Tetragonal CaZnO2 from first principles

This crystal was built from MgZnO2 (P-4m2; itself made from ZnO by substitution) by replacing Mg by Ca.

Our DFT code relaxed the cell in PBEsol, with our DFT code's soft PAW datasets, plane waves to 420 eV, Gaussian smearing of 0.1 eV. That geometry also served for the hybrid HSE03 (our DFT code). A copy was also relaxed with the machine-learned potential SevenNet-0 and r2SCAN+rVV10 (our DFT code).

Computing times, on virtual CPUs of a shared Intel Xeon (Granite Rapids) server
Method | k-points | One run
PBEsol (our DFT code) | 12×12×9 | 17 s on 1 CPU
r2SCAN+rVV10 (our DFT code) | 12×12×9 | 36 s on 1 CPU
HSE03 (our DFT code) | 7×7×5 | 2.3 min on 1 CPU
SevenNet-0 | n/a | under 1 s on 1 CPU
One run is the wall time to compute the 4-atom cell from scratch, at fixed geometry with those k-points, plus any analysis of its bands, orbitals and charges, which differs between methods.

The cell's proportions changed by 49% as it relaxed. In PBEsol, the valence edge lies off the points of symmetry and was only roughly located, which at times puts the hole mass 10% or more off.

The crystal is tetragonal (P-4m2). Its primitive cell in fractional coordinates:
a, b, c = 3.819, 3.819, 3.539 Å; α, β, γ = 90°, 90°, 90°
O 0 0.5 0.1678
O 0.5 0 0.8322
Ca 0.5 0.5 0.5
Zn 0 0 0

Ca has 4 O at 2.24 Å; Zn has 4 O at 2.00 Å.

Property | PBEsol | HSE03 | SevenNet-0 | r2SCAN+rVV10
Band gap (eV) | 1.25 | 2.58 | n/a | 1.44
Formation energy (eV/atom) | −2.117 | n/a | −2.111 | −2.318
Volume per atom (Å³) | 12.91 | n/a | 13.68 | 12.67
Harmonic-mean electron mass (m_e) | 0.268 | n/a | n/a | 0.287
Harmonic-mean hole mass (m_e) | 3.14 | n/a | n/a | 3.16
Highest TO phonon at Γ (cm⁻¹) | 477 | n/a | 454 | n/a

In PBEsol the gap is indirect; the valence edge is mainly O p and Zn d; the conduction edge is mainly Zn s and O s.

At 0 K, PBEsol finds it unstable against strain, though PBEsol in the program VASP finds no imaginary vibration at the zone centre.